Relaxed structures: Mo2S3Se

Sheets with different numbers of (100) layers were taken from layered Mo2S3Se, stacked as in the bulk. Indices refer to the conventional cell of the ordered crystal (Cm). On the hexagonal axes of the simpler crystal in which S and Se aren't told apart, (100) is of the type {0001}. Each sheet stands free in vacuum, and its atoms and in-plane lattice relaxed.

A sheet of Mo2S3Se (Cm), 4 layers, relaxed in PBE+D3(BJ) (VASP):
24
Lattice="5.5036 0 0 0 3.1808 0 0 0 34.6905" pbc="T T F"
Se 3.673 0 6.432
S 0.925 1.59 6.608
Mo 1.828 0 8.162
Mo 4.606 1.59 8.159
S 3.677 0 9.698
S 0.922 1.59 9.725
Se 1.849 0 12.617
S 4.601 1.59 12.78
Mo 3.699 0 14.335
Mo 0.916 1.59 14.339
S 1.854 0 15.872
S 4.594 1.59 15.903
Se 0.942 1.59 18.789
S 3.696 0 18.957
Mo 1.874 0 20.511
Mo 4.598 1.59 20.512
S 0.944 1.59 22.05
S 3.694 0 22.075
Se 4.619 1.59 24.965
S 1.866 0 25.131
Mo 3.687 0 26.688
Mo 0.964 1.59 26.687
S 4.621 1.59 28.225
S 1.864 0 28.254
